Co3Cd4 (C2/m)

Co3Cd4 was modelled from Ni3Cd4 (C2/m; itself made from Ni3Sn4 by substitution) by replacing Ni by Co.

Structure relaxed by PBE in a DFT program. Also run on that structure: r2SCAN. Relaxed separately: the machine-learned potential PET-OMat-S.

Computing times, on virtual CPUs of a shared Intel Xeon (Granite Rapids) server
Method | k-points | One run
PBE | 9×9×7 | 2.3 min on 6 CPUs
r2SCAN | 9×9×7 | 4 min on 8 CPUs
PET-OMat-S | n/a | under 1 s on 1 CPU
One run is the wall time to compute the 7-atom cell from scratch, at fixed geometry with those k-points, plus any analysis of its bands, orbitals and charges, which differs between methods.

The cell's proportions changed by 47% as it relaxed. The density of states is a broadened average over interpolated bands, and can be 20% or more from the value at the Fermi level itself. Bulk Co3Cd4 was computed with parallel spins. At its relaxed geometry under PBE, the lower of two antiparallel starts ends within 15 meV per magnetic atom, so the true order is left open.

{"space_group": "C2/m (No. 12)", "abc_angstrom": [9.889, 4.24, 6.416], "angles": [90, 117.14, 90], "sites": [["Co", "2a", 0, 0, 0], ["Co", "4i", 0.2081, 0, 0.3872], ["Cd", "4i", 0.5075, 0, 0.2715], ["Cd", "4i", 0.7865, 0, 0.1848]]}

At 0 K, PET-OMat-S finds it unstable, with imaginary vibration in a supercell of 56 atoms (down to 30i cm⁻¹). In PBE it is unstable against its elements.

Formation energy (eV/atom): PBE gives 0.288, PET-OMat-S gives 0.286
Spin moment per atom (μB): PBE gives 0.54, r2SCAN gives 0.69
Volume per atom (Å³): PBE gives 17.10, PET-OMat-S gives 17.12
Bulk modulus (GPa): PET-OMat-S gives 82
Density of states at E_F (states/eV per atom): PBE gives 0.58, r2SCAN gives 0.37

It has no band gap in PBE, and the states at the Fermi level are mainly Co d.